Relaxed structures: Ba2CaB2O6

Biaxial strain was applied to Ba2CaB2O6 in the (001) plane. Positive strain is tensile. The atoms and the rest of the lattice relaxed, so that the only stress is the imposed one.

Ba2CaB2O6 (C2/m), -1% biaxial strain in the (001) plane, relaxed in PBEsol (GPAW):
{"group": "C2/m", "cell": {"a": 9.558, "b": 5.37, "c": 6.624, "beta": 118.95}, "sites": [["B", "4i", 0.0615, 0.5, 0.7545], ["Ba", "4i", 0.2101, 0, 0.683], ["Ca", "2a", 0, 0, 0], ["O", "4i", 0.224, 0.5, 0.8288], ["O", "8j", 0.0208, 0.2771, 0.2774]]}

Ba2CaB2O6 (C2/m), -2% biaxial strain in the (001) plane, relaxed in PBEsol (GPAW):
{"group": "C2/m", "cell": {"a": 9.462, "b": 5.315, "c": 6.65, "beta": 118.07}, "sites": [["B", "4i", 0.0616, 0.5, 0.7552], ["Ba", "4i", 0.2091, 0, 0.6798], ["Ca", "2a", 0, 0, 0], ["O", "4i", 0.2248, 0.5, 0.8304], ["O", "8j", 0.0214, 0.2754, 0.2783]]}

Ba2CaB2O6 (C2/m), -3% biaxial strain in the (001) plane, relaxed in PBEsol (GPAW):
{"group": "C2/m", "cell": {"a": 9.366, "b": 5.261, "c": 6.683, "beta": 117.17}, "sites": [["B", "4i", 0.0618, 0.5, 0.7562], ["Ba", "4i", 0.2079, 0, 0.6763], ["Ca", "2a", 0, 0, 0], ["O", "4i", 0.2256, 0.5, 0.8319], ["O", "8j", 0.022, 0.2736, 0.279]]}

Ba2CaB2O6 (C2/m), -3% biaxial strain in the (001) plane, other dimensions held, relaxed in PBEsol (GPAW):
{"group": "C2/m", "cell": {"a": 9.365, "b": 5.261, "c": 6.554, "beta": 119.02}, "sites": [["B", "4i", 0.0602, 0.5, 0.752], ["Ba", "4i", 0.2101, 0, 0.6825], ["Ca", "2a", 0, 0, 0], ["O", "4i", 0.2255, 0.5, 0.8297], ["O", "8j", 0.0236, 0.274, 0.2817]]}
